Relaxed structures: Ga3AlB2N6

Hydrostatic pressure was applied to Ga3AlB2N6. The atoms and the lattice relaxed at each pressure.

Ga3AlB2N6 (Cm), unstable to distortion according to a learned potential, relaxed in PBEsol (VASP):
{"group": "Cm", "cell": {"a": 11.08, "b": 2.98, "c": 7.015, "beta": 105.24}, "sites": [["Al", "2a", 0.0529, 0, 0.6221], ["B", "2a", 0.2919, 0.5, 0.5712], ["B", "2a", 0.4487, 0, 0.8799], ["Ga", "2a", 0.1077, 0, 0.2207], ["Ga", "2a", 0.2264, 0.5, 0.9285], ["Ga", "2a", 0.3832, 0, 0.2798], ["N", "2a", 0.055, 0.5, 0.7752], ["N", "2a", 0.1991, 0, 0.5154], ["N", "2a", 0.2333, 0, 0.0898], ["N", "2a", 0.3607, 0.5, 0.8014], ["N", "2a", 0.3922, 0.5, 0.4499], ["N", "2a", 0.4988, 0, 0.1162]]}

Ga3AlB2N6 (Cm), at 4 GPa, relaxed in PBEsol (VASP):
{"group": "Cm", "cell": {"a": 11.022, "b": 2.958, "c": 6.981, "beta": 105.3}, "sites": [["Al", "2a", 0.053, 0, 0.6217], ["B", "2a", 0.2916, 0.5, 0.571], ["B", "2a", 0.4483, 0, 0.8796], ["Ga", "2a", 0.1079, 0, 0.2214], ["Ga", "2a", 0.2264, 0.5, 0.9282], ["Ga", "2a", 0.3835, 0, 0.2796], ["N", "2a", 0.055, 0.5, 0.7751], ["N", "2a", 0.1994, 0, 0.5157], ["N", "2a", 0.2332, 0, 0.09], ["N", "2a", 0.361, 0.5, 0.8016], ["N", "2a", 0.3921, 0.5, 0.45], ["N", "2a", 0.4988, 0, 0.1161]]}

Ga3AlB2N6 (Cm), at 8 GPa, relaxed in PBEsol (VASP):
{"group": "Cm", "cell": {"a": 10.969, "b": 2.939, "c": 6.95, "beta": 105.36}, "sites": [["Al", "2a", 0.053, 0, 0.6213], ["B", "2a", 0.2913, 0.5, 0.5709], ["B", "2a", 0.4479, 0, 0.8793], ["Ga", "2a", 0.108, 0, 0.222], ["Ga", "2a", 0.2265, 0.5, 0.9278], ["Ga", "2a", 0.3838, 0, 0.2795], ["N", "2a", 0.055, 0.5, 0.7751], ["N", "2a", 0.1995, 0, 0.5159], ["N", "2a", 0.2331, 0, 0.0902], ["N", "2a", 0.3611, 0.5, 0.8018], ["N", "2a", 0.392, 0.5, 0.45], ["N", "2a", 0.4987, 0, 0.1161]]}

Ga3AlB2N6 (Cm), at 12 GPa, relaxed in PBEsol (VASP):
{"group": "Cm", "cell": {"a": 10.919, "b": 2.921, "c": 6.921, "beta": 105.41}, "sites": [["Al", "2a", 0.0531, 0, 0.6209], ["B", "2a", 0.291, 0.5, 0.5707], ["B", "2a", 0.4476, 0, 0.8791], ["Ga", "2a", 0.1082, 0, 0.2225], ["Ga", "2a", 0.2265, 0.5, 0.9274], ["Ga", "2a", 0.384, 0, 0.2794], ["N", "2a", 0.055, 0.5, 0.7752], ["N", "2a", 0.1997, 0, 0.5162], ["N", "2a", 0.2331, 0, 0.0904], ["N", "2a", 0.3613, 0.5, 0.802], ["N", "2a", 0.3919, 0.5, 0.4501], ["N", "2a", 0.4987, 0, 0.116]]}
